Crystal record: Sc2NiRuGa2 (Pmma)

Sc2NiRuGa2 was derived from ScRuGa (Imma) by making a 1 + 1 superlattice of Ru and Ni (001) planes ({001} on the underlying tetragonal axes).

How was it computed?
Our DFT code relaxed the cell in r2SCAN, with our DFT code's soft PAW datasets, plane waves to 500 eV, Gaussian smearing of 0.1 eV. A copy was also relaxed with the hybrid HSE06 (our DFT code), PBEsol (our DFT code) and the machine-learned potential SevenNet-l3i5.

Computing times, on virtual CPUs of a shared AMD EPYC server
Method | k-points | One run
r2SCAN (our DFT code) | 7×6×5 | 78 s on 1 CPU
r2SCAN (VASP) | 7×6×5 | not given
PBEsol (our DFT code) | 7×6×5 | 61 s on 1 CPU
MS-PBEl (VASP) | 7×6×5 | not given
r2SCAN+rVV10 (our DFT code) | 7×6×5 | 63 s on 1 CPU
HSE06 (our DFT code) | 7×6×5 | 73 s on 8 CPUs
HISS (our DFT code) | 7×6×5 | 69 s on 8 CPUs
SevenNet-l3i5 | n/a | under 1 s on 1 CPU
One run is the wall time to compute the 12-atom cell from scratch, at fixed geometry with those k-points, plus any analysis of its bands, orbitals and charges, which differs between methods.

The properties listed below are for a state with no moment on Ni. HSE06 tends to make a metal's bands too wide and its moments too large, so a GGA is often nearer to measurement. The density of states is a broadened average over interpolated bands, and can be 20% or more from the value at the Fermi level itself.

What does the calculation predict?
Property | r2SCAN | HSE06 | PBEsol | SevenNet-l3i5
Formation energy (eV/atom) | −0.635 | −0.661 | −0.617 | −0.592
Volume per atom (Å³) | 15.72 | 15.81 | 15.45 | 16.29
Bulk modulus (GPa) | n/a | n/a | 140 | 119
Density of states within 0.4 eV of E_F (states/eV per atom) | 0.73 | 0.50 | 0.79 | n/a
Shear modulus (GPa) | n/a | n/a | 61 | 35
Debye temperature from elasticity (K) | n/a | n/a | 396 | 304

It has no band gap in r2SCAN, and the states at the Fermi level are mainly Sc d and Ru d. It has none in HSE06 or HISS either.

What is known of its stability?
At 0 K, PBEsol finds no imaginary vibration at the zone centre, though SevenNet-l3i5 finds a vibration that is very soft or unstable.

Where are the atoms?
The crystal is orthorhombic (Pmma). Its primitive cell in extended XYZ format, in Å:
12
Lattice="5.1623 0 0 0 5.1902 0 0 0 7.0427" pbc="T T T"
Sc 2.581 1.298 0.986
Sc 0 3.893 4.402
Sc 0 1.298 2.641
Sc 2.581 3.893 6.057
Ga 3.884 3.893 1.662
Ga 1.279 1.298 5.38
Ga 1.279 3.893 1.662
Ga 3.884 1.298 5.38
Ni 0 0 0
Ni 0 2.595 0
Ru 2.581 2.595 3.521
Ru 2.581 0 3.521